Relaxed structures: In3Ga4SbAs6

Biaxial strain was applied to In3Ga4SbAs6 in the (0001) plane. Positive strain is tensile. Indices refer to the conventional cell of the ordered crystal (R3m). The atoms and the rest of the lattice relaxed, so that the only stress is the imposed one.

In3Ga4SbAs6 (R3m), -2% biaxial strain in the (0001) plane, relaxed in r2SCAN (VASP):
{"group": "R3m", "cell": {"a": 4.108, "c": 72.75}, "sites": [["As", "3a", 0, 0, 0.1778], ["As", "3a", 0, 0, 0.3168], ["As", "3a", 0, 0, 0.4668], ["As", "3a", 0, 0, 0.6058], ["As", "3a", 0, 0, 0.75], ["As", "3a", 0, 0, 0.8946], ["Ga", "3a", 0, 0, 0.1442], ["Ga", "3a", 0, 0, 0.2832], ["Ga", "3a", 0, 0, 0.572], ["Ga", "3a", 0, 0, 0.7165], ["In", "3a", 0, 0, 0.4305], ["In", "3a", 0, 0, 0.8583], ["In", "3a", 0, 0, 0.9974], ["Sb", "3a", 0, 0, 0.0361]]}

In3Ga4SbAs6 (R3m), -2% biaxial strain in the (0001) plane, relaxed in PBEsol (VASP):
{"group": "R3m", "cell": {"a": 4.099, "c": 72.624}, "sites": [["As", "3a", 0, 0, 0.1778], ["As", "3a", 0, 0, 0.3168], ["As", "3a", 0, 0, 0.4668], ["As", "3a", 0, 0, 0.6058], ["As", "3a", 0, 0, 0.75], ["As", "3a", 0, 0, 0.8946], ["Ga", "3a", 0, 0, 0.1442], ["Ga", "3a", 0, 0, 0.2831], ["Ga", "3a", 0, 0, 0.5719], ["Ga", "3a", 0, 0, 0.7165], ["In", "3a", 0, 0, 0.4306], ["In", "3a", 0, 0, 0.8583], ["In", "3a", 0, 0, 0.9974], ["Sb", "3a", 0, 0, 0.036]]}

In3Ga4SbAs6 (R3m), -1% biaxial strain in the (0001) plane, relaxed in r2SCAN (VASP):
{"group": "R3m", "cell": {"a": 4.15, "c": 72.381}, "sites": [["As", "3a", 0, 0, 0.1779], ["As", "3a", 0, 0, 0.317], ["As", "3a", 0, 0, 0.4669], ["As", "3a", 0, 0, 0.6059], ["As", "3a", 0, 0, 0.7501], ["As", "3a", 0, 0, 0.8946], ["Ga", "3a", 0, 0, 0.1441], ["Ga", "3a", 0, 0, 0.2831], ["Ga", "3a", 0, 0, 0.5719], ["Ga", "3a", 0, 0, 0.7164], ["In", "3a", 0, 0, 0.4304], ["In", "3a", 0, 0, 0.8581], ["In", "3a", 0, 0, 0.9973], ["Sb", "3a", 0, 0, 0.0362]]}

In3Ga4SbAs6 (R3m), -1% biaxial strain in the (0001) plane, relaxed in PBEsol (VASP):
{"group": "R3m", "cell": {"a": 4.14, "c": 72.215}, "sites": [["As", "3a", 0, 0, 0.1054], ["As", "3a", 0, 0, 0.2499], ["As", "3a", 0, 0, 0.3941], ["As", "3a", 0, 0, 0.5331], ["As", "3a", 0, 0, 0.683], ["As", "3a", 0, 0, 0.8221], ["Ga", "3a", 0, 0, 0.2836], ["Ga", "3a", 0, 0, 0.4282], ["Ga", "3a", 0, 0, 0.7169], ["Ga", "3a", 0, 0, 0.8559], ["In", "3a", 0, 0, 0.0027], ["In", "3a", 0, 0, 0.1418], ["In", "3a", 0, 0, 0.5696], ["Sb", "3a", 0, 0, 0.9638]]}

In3Ga4SbAs6 (R3m), +1% biaxial strain in the (0001) plane, relaxed in r2SCAN (VASP):
{"group": "R3m", "cell": {"a": 4.234, "c": 71.654}, "sites": [["As", "3a", 0, 0, 0.1053], ["As", "3a", 0, 0, 0.2497], ["As", "3a", 0, 0, 0.3939], ["As", "3a", 0, 0, 0.533], ["As", "3a", 0, 0, 0.6827], ["As", "3a", 0, 0, 0.8218], ["Ga", "3a", 0, 0, 0.2838], ["Ga", "3a", 0, 0, 0.4283], ["Ga", "3a", 0, 0, 0.7169], ["Ga", "3a", 0, 0, 0.8561], ["In", "3a", 0, 0, 0.003], ["In", "3a", 0, 0, 0.1422], ["In", "3a", 0, 0, 0.5699], ["Sb", "3a", 0, 0, 0.9635]]}

In3Ga4SbAs6 (R3m), +1% biaxial strain in the (0001) plane, relaxed in PBEsol (VASP):
{"group": "R3m", "cell": {"a": 4.224, "c": 71.416}, "sites": [["As", "3a", 0, 0, 0.1052], ["As", "3a", 0, 0, 0.2496], ["As", "3a", 0, 0, 0.3939], ["As", "3a", 0, 0, 0.5329], ["As", "3a", 0, 0, 0.6827], ["As", "3a", 0, 0, 0.8218], ["Ga", "3a", 0, 0, 0.2838], ["Ga", "3a", 0, 0, 0.4284], ["Ga", "3a", 0, 0, 0.7172], ["Ga", "3a", 0, 0, 0.856], ["In", "3a", 0, 0, 0.0031], ["In", "3a", 0, 0, 0.1421], ["In", "3a", 0, 0, 0.5698], ["Sb", "3a", 0, 0, 0.9636]]}

In3Ga4SbAs6 (R3m), +2% biaxial strain in the (0001) plane, relaxed in r2SCAN (VASP):
{"group": "R3m", "cell": {"a": 4.275, "c": 71.294}, "sites": [["As", "3a", 0, 0, 0.1783], ["As", "3a", 0, 0, 0.3175], ["As", "3a", 0, 0, 0.467], ["As", "3a", 0, 0, 0.6062], ["As", "3a", 0, 0, 0.7504], ["As", "3a", 0, 0, 0.8948], ["Ga", "3a", 0, 0, 0.1439], ["Ga", "3a", 0, 0, 0.283], ["Ga", "3a", 0, 0, 0.5716], ["Ga", "3a", 0, 0, 0.7161], ["In", "3a", 0, 0, 0.4299], ["In", "3a", 0, 0, 0.8577], ["In", "3a", 0, 0, 0.9969], ["Sb", "3a", 0, 0, 0.0366]]}

In3Ga4SbAs6 (R3m), +2% biaxial strain in the (0001) plane, relaxed in PBEsol (VASP):
{"group": "R3m", "cell": {"a": 4.266, "c": 71.03}, "sites": [["As", "3a", 0, 0, 0.1051], ["As", "3a", 0, 0, 0.2495], ["As", "3a", 0, 0, 0.3938], ["As", "3a", 0, 0, 0.5328], ["As", "3a", 0, 0, 0.6826], ["As", "3a", 0, 0, 0.8216], ["Ga", "3a", 0, 0, 0.2839], ["Ga", "3a", 0, 0, 0.4285], ["Ga", "3a", 0, 0, 0.7172], ["Ga", "3a", 0, 0, 0.8561], ["In", "3a", 0, 0, 0.0032], ["In", "3a", 0, 0, 0.1422], ["In", "3a", 0, 0, 0.5699], ["Sb", "3a", 0, 0, 0.9635]]}

In3Ga4SbAs6 (R3m), +2% biaxial strain in the (0001) plane, other dimensions held, relaxed in r2SCAN (VASP):
{"group": "R3m", "cell": {"a": 4.275, "c": 72.02}, "sites": [["As", "3a", 0, 0, 0.1782], ["As", "3a", 0, 0, 0.3174], ["As", "3a", 0, 0, 0.467], ["As", "3a", 0, 0, 0.6061], ["As", "3a", 0, 0, 0.7504], ["As", "3a", 0, 0, 0.8947], ["Ga", "3a", 0, 0, 0.144], ["Ga", "3a", 0, 0, 0.2831], ["Ga", "3a", 0, 0, 0.5717], ["Ga", "3a", 0, 0, 0.7162], ["In", "3a", 0, 0, 0.43], ["In", "3a", 0, 0, 0.8577], ["In", "3a", 0, 0, 0.997], ["Sb", "3a", 0, 0, 0.0366]]}

In3Ga4SbAs6 (R3m), +2% biaxial strain in the (0001) plane, other dimensions held, relaxed in PBEsol (VASP):
{"group": "R3m", "cell": {"a": 4.266, "c": 71.813}, "sites": [["As", "3a", 0, 0, 0.1052], ["As", "3a", 0, 0, 0.2496], ["As", "3a", 0, 0, 0.3938], ["As", "3a", 0, 0, 0.5329], ["As", "3a", 0, 0, 0.6827], ["As", "3a", 0, 0, 0.8217], ["Ga", "3a", 0, 0, 0.2838], ["Ga", "3a", 0, 0, 0.4284], ["Ga", "3a", 0, 0, 0.7171], ["Ga", "3a", 0, 0, 0.856], ["In", "3a", 0, 0, 0.0032], ["In", "3a", 0, 0, 0.1421], ["In", "3a", 0, 0, 0.5699], ["Sb", "3a", 0, 0, 0.9636]]}
